Orthorhombic InCuPbS3 from first principles

This crystal was modelled from YCuSnS3 (Ama2) by replacing Y by In, then replacing Sn by Pb.

How was it computed?
r2SCAN: meta-GGA DFT (VASP), gave the structure
HSE06: hybrid DFT (VASP), at the r2SCAN geometry
PBEsol: plane-wave DFT (GPAW), relaxed for itself

Computing times, on virtual CPUs of a shared Intel Xeon server
Method | k-points | One run
r2SCAN (VASP) | 3×7×7 | not given
r2SCAN (GPAW) | 3×7×7 | 6.9 min on 8 CPUs
PBEsol (GPAW) | 3×7×7 | 2.3 min on 6 CPUs
TASK (VASP) | 3×7×7 | not given
HSE06 (VASP) | 2×4×4 | not given
One run is the wall time to compute the 12-atom cell from scratch, at fixed geometry with those k-points, plus any analysis of its bands, orbitals and charges, which differs between methods.

A machine-learned potential finds that this structure, once disturbed, distorts and gains at least 7 meV per atom. The relaxed crystal lies within 0.1 Å of the higher symmetry Cmcm. In a test of crystals so near a higher symmetry, about one in twenty had stopped over 1 meV per atom short of its minimum. Spin-orbit coupling is left out of the properties listed below, though the crystal holds Pb. The formation energy's elemental references include the S8 molecule.

Where are the atoms?
{"space_group": "Ama2 (No. 40)", "abc_angstrom": [10.357, 12.621, 3.855], "angles": [90, 90, 90], "sites": [["S", "4b", 0.25, 0.4343, 0.4704], ["S", "8c", 0.0516, 0.1345, 0.4688], ["Cu", "4b", 0.25, 0.0623, 0.4716], ["In", "4a", 0, 0, 0.9692], ["Pb", "4b", 0.75, 0.2336, 0.4723]]}

What is known of its stability?
At 0 K, the machine-learned potential PET-OMat-S finds a vibration that is very soft or unstable.

What does the calculation predict?
Property | Method and value
Band gap (eV) | r2SCAN gives 0.82, HSE06 gives 1.42, PBEsol gives 0.40
Formation energy (eV/atom) | r2SCAN gives −0.563, PBEsol gives −0.451
Volume per atom (Å³) | r2SCAN gives 21.00, PBEsol gives 20.10
Harmonic-mean electron mass (m_e) | PBEsol gives 0.287

In r2SCAN the gap is indirect; the valence edge is mainly Cu d and S p.